Relaxed structures: BaHg

One point defect at a time was put into BaHg: Ba vacancy; Hg vacancy. The perfect cell has 32 atoms. Its lattice was held, and the atoms relaxed.

BaHg (Pm-3m), relaxed in r2SCAN (VASP):
{"group": "Pm-3m", "cell": {"a": 4.157}, "sites": [["Ba", "1a", 0, 0, 0], ["Hg", "1b", 0.5, 0.5, 0.5]]}

BaHg (Pm-3m), relaxed in PBE (Quantum ESPRESSO):
{"group": "Pm-3m", "cell": {"a": 4.191}, "sites": [["Ba", "1a", 0, 0, 0], ["Hg", "1b", 0.5, 0.5, 0.5]]}

A neutral Ba vacancy in BaHg (Pm-3m), 32-atom cell, relaxed in r2SCAN (VASP):
{"group": "Fm-3m", "cell": {"a": 16.626}, "sites": [["Ba", "4b", 0, 0, 0.5], ["Ba", "8c", 0.25, 0.25, 0.25], ["Ba", "24d", 0, 0.25, 0.25], ["Ba", "24e", 0, 0, 0.2389], ["Hg", "32f", 0.1245, 0.1245, 0.3755], ["Hg", "32f", 0.1302, 0.1302, 0.1302]]}

A neutral Ba vacancy in BaHg (Pm-3m), 32-atom cell, relaxed in PBE (Quantum ESPRESSO):
{"group": "Fm-3m", "cell": {"a": 16.765}, "sites": [["Ba", "4b", 0, 0, 0.5], ["Ba", "8c", 0.25, 0.25, 0.25], ["Ba", "24d", 0, 0.25, 0.25], ["Ba", "24e", 0, 0, 0.2398], ["Hg", "32f", 0.1242, 0.1242, 0.3758], ["Hg", "32f", 0.1296, 0.1296, 0.1296]]}

A neutral Hg vacancy in BaHg (Pm-3m), 32-atom cell, relaxed in r2SCAN (VASP):
{"group": "Fm-3m", "cell": {"a": 16.626}, "sites": [["Ba", "32f", 0.1247, 0.1247, 0.1247], ["Ba", "32f", 0.1263, 0.1263, 0.3737], ["Hg", "4a", 0, 0, 0], ["Hg", "8c", 0.25, 0.25, 0.25], ["Hg", "24d", 0, 0.25, 0.25], ["Hg", "24e", 0, 0, 0.2509]]}

A neutral Hg vacancy in BaHg (Pm-3m), 32-atom cell, relaxed in PBE (Quantum ESPRESSO):
{"group": "Fm-3m", "cell": {"a": 16.765}, "sites": [["Ba", "32f", 0.1247, 0.1247, 0.1247], ["Ba", "32f", 0.1265, 0.1265, 0.3735], ["Hg", "4a", 0, 0, 0], ["Hg", "8c", 0.25, 0.25, 0.25], ["Hg", "24d", 0, 0.25, 0.25], ["Hg", "24e", 0, 0, 0.2515]]}
